Relaxed structures: Hf2N

One point defect at a time was put into Hf2N: N vacancy; N interstitial; H interstitial. The perfect cell has 24 atoms. Its lattice was held, and the atoms relaxed.

A neutral N vacancy in Hf2N (Pnnm), 24-atom cell, relaxed in r2SCAN:
{"group": "C2/m", "cell": {"a": 10.366, "b": 12.915, "c": 7.552, "beta": 133.34}, "sites": [["Hf", "4i", 0.202, 0, 0.6721], ["Hf", "4i", 0.2049, 0.5, 0.6711], ["Hf", "8j", 0.0277, 0.1295, 0.8206], ["Hf", "8j", 0.0287, 0.3752, 0.825], ["Hf", "8j", 0.2046, 0.2514, 0.6752], ["N", "2b", 0, 0.5, 0], ["N", "4g", 0, 0.2541, 0], ["N", "4h", 0, 0.1245, 0.5], ["N", "4h", 0, 0.3763, 0.5]]}

A neutral N vacancy in Hf2N (Pnnm), 24-atom cell, relaxed in PBEsol:
{"group": "C2/m", "cell": {"a": 10.328, "b": 12.846, "c": 7.5, "beta": 133.51}, "sites": [["Hf", "4i", 0.2024, 0, 0.6738], ["Hf", "4i", 0.205, 0.5, 0.6727], ["Hf", "8j", 0.0271, 0.1288, 0.8199], ["Hf", "8j", 0.0278, 0.3752, 0.8237], ["Hf", "8j", 0.2047, 0.251, 0.6766], ["N", "2b", 0, 0.5, 0], ["N", "4g", 0, 0.2534, 0], ["N", "4h", 0, 0.1247, 0.5], ["N", "4h", 0, 0.3759, 0.5]]}

A neutral N interstitial in Hf2N (Pnnm), 24-atom cell, relaxed in r2SCAN:
{"group": "C2/m", "cell": {"a": 10.366, "b": 12.915, "c": 7.552, "beta": 133.34}, "sites": [["Hf", "4i", 0.2165, 0.5, 0.1742], ["Hf", "4i", 0.2193, 0, 0.1742], ["Hf", "8j", 0.0443, 0.1265, 0.3275], ["Hf", "8j", 0.0472, 0.3773, 0.3338], ["Hf", "8j", 0.2154, 0.252, 0.1691], ["N", "2d", 0, 0.5, 0.5], ["N", "4f", 0.25, 0.25, 0.5], ["N", "4i", 0.2365, 0, 0.4911], ["N", "8j", 0.2471, 0.3762, 0.995]]}

A neutral N interstitial in Hf2N (Pnnm), 24-atom cell, relaxed in PBEsol:
{"group": "C2/m", "cell": {"a": 10.328, "b": 12.846, "c": 7.5, "beta": 133.51}, "sites": [["Hf", "4i", 0.2178, 0.5, 0.1752], ["Hf", "4i", 0.2192, 0, 0.1736], ["Hf", "8j", 0.0443, 0.1267, 0.3268], ["Hf", "8j", 0.047, 0.3776, 0.3331], ["Hf", "8j", 0.216, 0.252, 0.1699], ["N", "2d", 0, 0.5, 0.5], ["N", "4f", 0.25, 0.25, 0.5], ["N", "4i", 0.2371, 0, 0.4912], ["N", "8j", 0.2476, 0.3758, 0.9957]]}

A neutral H interstitial in Hf2N (Pnnm), 24-atom cell, relaxed in r2SCAN:
{"group": "C2/m", "cell": {"a": 10.366, "b": 12.915, "c": 7.552, "beta": 133.34}, "sites": [["H", "2d", 0, 0.5, 0.5], ["Hf", "4i", 0.2169, 0, 0.1707], ["Hf", "4i", 0.221, 0.5, 0.1757], ["Hf", "8j", 0.0455, 0.3744, 0.3246], ["Hf", "8j", 0.046, 0.1249, 0.324], ["Hf", "8j", 0.2222, 0.2502, 0.1761], ["N", "4f", 0.25, 0.25, 0.5], ["N", "4i", 0.2496, 0, 0.4998], ["N", "8j", 0.2496, 0.1247, 0.9993]]}

A neutral H interstitial in Hf2N (Pnnm), 24-atom cell, relaxed in PBEsol:
{"group": "C2", "cell": {"a": 10.328, "b": 12.846, "c": 7.5, "beta": 133.51}, "sites": [["H", "2b", 0, 0.6246, 0.5], ["Hf", "4c", 0.0454, 0.7502, 0.3226], ["Hf", "4c", 0.0454, 0.4992, 0.3226], ["Hf", "4c", 0.0458, 0.9997, 0.3221], ["Hf", "4c", 0.0458, 0.2496, 0.3221], ["Hf", "4c", 0.2184, 0.1247, 0.1724], ["Hf", "4c", 0.2226, 0.6247, 0.1773], ["Hf", "4c", 0.224, 0.8745, 0.178], ["Hf", "4c", 0.224, 0.3749, 0.178], ["N", "4c", 0.2495, 0.1247, 0.4999], ["N", "4c", 0.2496, 0.2495, 0.9993], ["N", "4c", 0.2496, 0.9999, 0.9993], ["N", "4c", 0.25, 0.8747, 0.5]]}
